Relaxed structures: Cd2STe

Films of Cd2STe with (100) faces were cut to different thicknesses. Each has the bulk's composition, and bare surfaces. Indices refer to the conventional cell of the ordered crystal (Pmn21). On the cubic axes of the simpler crystal in which S and Te aren't told apart, (100) is of the type {110}. The in-plane lattice was held at the bulk's, and all atoms relaxed.

Cd2STe (Pmn21), relaxed in HSE06:
{"group": "Pmn2_1", "cell": {"a": 4.396, "b": 8.837, "c": 6.177}, "sites": [["Cd", "2a", 0, 0.1071, 0.0265], ["Cd", "2a", 0, 0.6459, 0.9708], ["S", "2a", 0, 0.8894, 0.7497], ["Te", "2a", 0, 0.3646, 0.753]]}

Cd2STe (Pmn21), relaxed in r2SCAN+D3(BJ):
{"group": "Pmn2_1", "cell": {"a": 4.374, "b": 8.786, "c": 6.117}, "sites": [["Cd", "2a", 0, 0.1066, 0.0287], ["Cd", "2a", 0, 0.6456, 0.9688], ["S", "2a", 0, 0.8902, 0.7493], ["Te", "2a", 0, 0.3637, 0.7531]]}

The (100) surface of Cd2STe (Pmn21), 6.5 Å film, relaxed in HSE06:
12
Lattice="8.8399 0 0 0 6.1757 0 0 0 17.3508" pbc="T T F"
Te 3.232 4.607 6.159
S 7.837 4.72 6.507
Cd 5.633 5.789 6.836
Cd 1.027 6.081 6.94
S 1.059 1.738 8.675
Te 5.562 1.721 8.675
Cd 3.162 3.263 8.675
Cd 7.878 3.378 8.675
Cd 1.027 6.081 10.411
Cd 5.633 5.789 10.514
S 7.837 4.72 10.844
Te 3.232 4.607 11.191

The (100) surface of Cd2STe (Pmn21), 6.5 Å film, relaxed in PBEsol:
12
Lattice="8.7411 0 0 0 6.1038 0 0 0 17.3508" pbc="T T F"
Te 3.193 4.544 6.168
S 7.755 4.649 6.498
Cd 5.571 5.705 6.891
Cd 1.018 6.001 6.993
S 1.043 1.743 8.675
Te 5.497 1.721 8.675
Cd 3.123 3.254 8.675
Cd 7.788 3.367 8.675
Cd 1.018 6.001 10.358
Cd 5.571 5.705 10.46
S 7.755 4.649 10.853
Te 3.193 4.544 11.183

The (100) surface of Cd2STe (Pmn21), 6.5 Å film, relaxed in r2SCAN:
12
Lattice="8.8325 0 0 0 6.157 0 0 0 17.3508" pbc="T T F"
Te 3.226 4.589 6.148
S 7.833 4.7 6.495
Cd 5.626 5.756 6.858
Cd 1.028 6.058 6.958
S 1.059 1.747 8.675
Te 5.557 1.726 8.675
Cd 3.158 3.275 8.675
Cd 7.874 3.382 8.675
Cd 1.028 6.058 10.392
Cd 5.626 5.756 10.493
S 7.833 4.7 10.856
Te 3.226 4.589 11.203

The (100) surface of Cd2STe (Pmn21), 6.5 Å film, relaxed in r2SCAN+D3(BJ):
12
Lattice="8.7833 0 0 0 6.1171 0 0 0 17.3508" pbc="T T F"
Te 3.206 4.547 6.138
S 7.792 4.659 6.486
Cd 5.594 5.721 6.854
Cd 1.024 6.026 6.955
S 1.054 1.738 8.675
Te 5.524 1.714 8.675
Cd 3.141 3.268 8.675
Cd 7.829 3.369 8.675
Cd 1.024 6.026 10.396
Cd 5.594 5.721 10.497
S 7.792 4.659 10.865
Te 3.206 4.547 11.213

The (100) surface of Cd2STe (Pmn21), 8.7 Å film, relaxed in HSE06:
16
Lattice="8.8399 0 0 0 6.1757 0 0 0 19.5261" pbc="T T F"
Te 3.226 4.647 6.06
S 7.846 4.712 6.5
Cd 5.626 5.725 6.921
Cd 1.038 6.024 7.076
Cd 3.159 3.12 8.422
Cd 7.871 3.304 8.572
Te 5.574 1.657 8.734
S 1.042 1.691 8.763
Te 3.266 4.745 10.792
S 7.798 4.778 10.763
Cd 0.969 0.216 10.955
Cd 5.681 0.032 11.104
Cd 7.802 2.937 12.45
Cd 3.214 2.637 12.606
S 0.994 1.624 13.026
Te 5.614 1.559 13.466

The (100) surface of Cd2STe (Pmn21), 8.7 Å film, relaxed in PBEsol:
16
Lattice="8.7411 0 0 0 6.1038 0 0 0 19.5261" pbc="T T F"
Te 3.185 4.591 6.081
S 7.764 4.645 6.496
Cd 5.564 5.636 6.984
Cd 1.026 5.938 7.147
Cd 3.119 3.096 8.43
Cd 7.779 3.282 8.575
Te 5.508 1.646 8.753
S 1.025 1.685 8.791
S 7.716 4.737 10.735
Te 3.233 4.698 10.773
Cd 0.962 0.23 10.951
Cd 5.622 0.044 11.096
Cd 7.715 2.886 12.379
Cd 3.177 2.584 12.542
S 0.977 1.593 13.03
Te 5.557 1.539 13.445

The (100) surface of Cd2STe (Pmn21), 8.7 Å film, relaxed in r2SCAN:
16
Lattice="8.8325 0 0 0 6.157 0 0 0 19.5261" pbc="T T F"
Te 3.22 4.632 6.048
S 7.844 4.694 6.484
Cd 5.62 5.685 6.944
Cd 1.04 5.996 7.103
Cd 3.156 3.121 8.418
Cd 7.867 3.304 8.567
Te 5.571 1.658 8.735
S 1.041 1.694 8.775
Te 3.262 4.737 10.792
S 7.791 4.773 10.751
Cd 0.965 0.226 10.959
Cd 5.677 0.043 11.108
Cd 7.792 2.918 12.423
Cd 3.213 2.607 12.582
S 0.988 1.616 13.042
Te 5.613 1.553 13.478

The (100) surface of Cd2STe (Pmn21), 8.7 Å film, relaxed in r2SCAN+D3(BJ):
16
Lattice="8.7833 0 0 0 6.1171 0 0 0 19.5261" pbc="T T F"
Te 3.202 4.596 6.039
S 7.804 4.656 6.473
Cd 5.589 5.649 6.951
Cd 1.037 5.961 7.109
Cd 3.139 3.106 8.412
Cd 7.824 3.288 8.564
Te 5.54 1.647 8.745
S 1.036 1.684 8.785
S 7.747 4.742 10.741
Te 3.244 4.705 10.781
Cd 0.959 0.229 10.962
Cd 5.644 0.047 11.114
Cd 7.746 2.902 12.417
Cd 3.194 2.59 12.575
S 0.979 1.597 13.053
Te 5.581 1.537 13.487

The (100) surface of Cd2STe (Pmn21), 10.9 Å film, relaxed in HSE06:
20
Lattice="8.8399 0 0 0 6.1757 0 0 0 21.7015" pbc="T T F"
Te 3.206 4.598 6.064
S 7.855 4.651 6.536
Cd 5.628 5.675 6.837
Cd 1.029 6.005 7.049
Cd 3.155 3.11 8.467
Te 5.581 1.653 8.596
S 1.033 1.682 8.728
Cd 7.874 3.322 8.678
Cd 0.997 0.237 10.851
Te 3.239 4.682 10.851
S 7.842 4.749 10.851
Cd 5.677 6.136 10.851
S 1.033 1.682 12.973
Cd 7.874 3.322 13.024
Te 5.581 1.653 13.106
Cd 3.155 3.11 13.235
Cd 1.029 6.005 14.652
Cd 5.628 5.675 14.865
S 7.855 4.651 15.166
Te 3.206 4.598 15.637

The (100) surface of Cd2STe (Pmn21), 10.9 Å film, relaxed in PBEsol:
20
Lattice="8.7411 0 0 0 6.1038 0 0 0 21.7015" pbc="T T F"
Te 3.167 4.538 6.098
S 7.775 4.576 6.548
Cd 5.567 5.584 6.913
Cd 1.019 5.917 7.127
Cd 3.116 3.086 8.488
Te 5.518 1.644 8.621
Cd 7.783 3.302 8.7
S 1.017 1.676 8.756
Cd 0.989 0.246 10.851
Te 3.204 4.63 10.851
S 7.759 4.702 10.851
Cd 5.615 6.07 10.851
S 1.017 1.676 12.946
Cd 7.783 3.302 13.001
Te 5.518 1.644 13.081
Cd 3.116 3.086 13.213
Cd 1.019 5.917 14.574
Cd 5.567 5.584 14.788
S 7.775 4.576 15.154
Te 3.167 4.538 15.603

The (100) surface of Cd2STe (Pmn21), 10.9 Å film, relaxed in r2SCAN:
20
Lattice="8.8325 0 0 0 6.157 0 0 0 21.7015" pbc="T T F"
Te 3.2 4.58 6.052
S 7.854 4.628 6.524
Cd 5.622 5.633 6.859
Cd 1.032 5.976 7.072
Cd 3.151 3.109 8.462
Te 5.578 1.653 8.591
S 1.031 1.685 8.732
Cd 7.868 3.324 8.681
Cd 0.994 0.247 10.851
Te 3.233 4.672 10.851
S 7.836 4.742 10.851
Cd 5.669 6.125 10.851
S 1.031 1.685 12.969
Cd 7.868 3.324 13.02
Te 5.578 1.653 13.11
Cd 3.151 3.109 13.239
Cd 1.032 5.976 14.629
Cd 5.622 5.633 14.843
S 7.854 4.628 15.177
Te 3.2 4.58 15.649

The (100) surface of Cd2STe (Pmn21), 10.9 Å film, relaxed in r2SCAN+D3(BJ):
20
Lattice="8.7833 0 0 0 6.1171 0 0 0 21.7015" pbc="T T F"
Te 3.181 4.541 6.049
S 7.813 4.586 6.521
Cd 5.59 5.596 6.866
Cd 1.027 5.94 7.078
Cd 3.134 3.096 8.466
Te 5.547 1.643 8.601
S 1.024 1.676 8.739
Cd 7.824 3.31 8.688
Cd 0.99 0.252 10.851
Te 3.213 4.639 10.851
S 7.795 4.712 10.851
Cd 5.636 6.085 10.851
S 1.024 1.676 12.962
Cd 7.824 3.31 13.013
Te 5.547 1.643 13.101
Cd 3.134 3.096 13.235
Cd 1.027 5.94 14.623
Cd 5.59 5.596 14.836
S 7.813 4.586 15.181
Te 3.181 4.541 15.652

The (100) surface of Cd2STe (Pmn21), 13.1 Å film, relaxed in HSE06:
24
Lattice="8.8399 0 0 0 6.1757 0 0 0 23.8769" pbc="T T F"
Te 3.207 4.607 6.023
S 7.858 4.641 6.533
Cd 5.628 5.662 6.845
Cd 1.034 5.984 7.073
Cd 3.149 3.078 8.392
Te 5.577 1.633 8.616
Cd 7.88 3.283 8.651
S 1.04 1.655 8.759
Te 3.231 4.694 10.746
S 7.848 4.739 10.822
Cd 0.983 0.237 10.933
Cd 5.682 6.105 10.884
Cd 7.857 3.325 12.943
Cd 3.158 3.017 12.993
Te 5.609 1.606 13.131
S 0.992 1.651 13.055
S 7.8 4.743 15.118
Cd 0.96 0.195 15.226
Te 3.263 4.721 15.261
Cd 5.691 6.166 15.485
Cd 7.805 2.896 16.804
Cd 3.212 2.574 17.032
S 0.982 1.554 17.344
Te 5.633 1.519 17.854

The (100) surface of Cd2STe (Pmn21), 13.1 Å film, relaxed in PBEsol:
24
Lattice="8.7411 0 0 0 6.1038 0 0 0 23.8769" pbc="T T F"
Te 3.167 4.551 6.067
S 7.775 4.57 6.553
Cd 5.565 5.574 6.935
Cd 1.023 5.895 7.165
Cd 3.106 3.054 8.42
Te 5.509 1.624 8.66
Cd 7.79 3.257 8.677
S 1.024 1.646 8.806
Te 3.193 4.641 10.755
S 7.767 4.69 10.822
Cd 5.621 6.032 10.896
Cd 0.975 0.244 10.954
Cd 7.766 3.296 12.923
Cd 3.12 2.98 12.981
S 0.974 1.638 13.055
Te 5.548 1.589 13.122
S 7.717 4.698 15.071
Cd 0.951 0.205 15.2
Te 3.232 4.676 15.217
Cd 5.635 0.002 15.457
Cd 7.718 2.843 16.712
Cd 3.176 2.523 16.942
S 0.966 1.518 17.324
Te 5.574 1.499 17.81

The (100) surface of Cd2STe (Pmn21), 13.1 Å film, relaxed in r2SCAN:
24
Lattice="8.8325 0 0 0 6.157 0 0 0 23.8769" pbc="T T F"
Te 3.2 4.59 6.01
S 7.855 4.619 6.519
Cd 5.62 5.621 6.868
Cd 1.036 5.953 7.099
Cd 3.143 3.075 8.384
Te 5.572 1.632 8.616
Cd 7.875 3.281 8.649
S 1.037 1.656 8.769
Te 3.223 4.683 10.743
S 7.844 4.731 10.815
Cd 0.98 0.247 10.941
Cd 5.675 6.088 10.884
Cd 7.852 3.326 12.936
Cd 3.157 3.009 12.993
Te 5.609 1.605 13.134
S 0.988 1.653 13.062
S 7.795 4.734 15.108
Cd 0.958 0.202 15.228
Te 3.26 4.711 15.261
Cd 5.689 6.154 15.493
Cd 7.797 2.875 16.778
Cd 3.213 2.542 17.008
S 0.978 1.541 17.358
Te 5.633 1.512 17.867

The (100) surface of Cd2STe (Pmn21), 13.1 Å film, relaxed in r2SCAN+D3(BJ):
24
Lattice="8.7833 0 0 0 6.1171 0 0 0 23.8769" pbc="T T F"
Te 3.184 4.555 6.01
S 7.815 4.579 6.519
Cd 5.59 5.587 6.886
Cd 1.033 5.916 7.113
Cd 3.127 3.061 8.388
Te 5.541 1.621 8.639
Cd 7.832 3.264 8.656
S 1.033 1.646 8.784
Te 3.203 4.652 10.742
S 7.805 4.701 10.813
Cd 0.976 0.252 10.95
Cd 5.643 6.044 10.897
Cd 7.808 3.31 12.927
Cd 3.14 2.985 12.98
S 0.979 1.642 13.064
Te 5.581 1.594 13.134
S 7.75 4.704 15.093
Cd 0.951 0.205 15.22
Te 3.242 4.68 15.238
Cd 5.656 0.002 15.489
Cd 7.75 2.858 16.764
Cd 3.193 2.528 16.991
S 0.969 1.521 17.358
Te 5.6 1.497 17.866
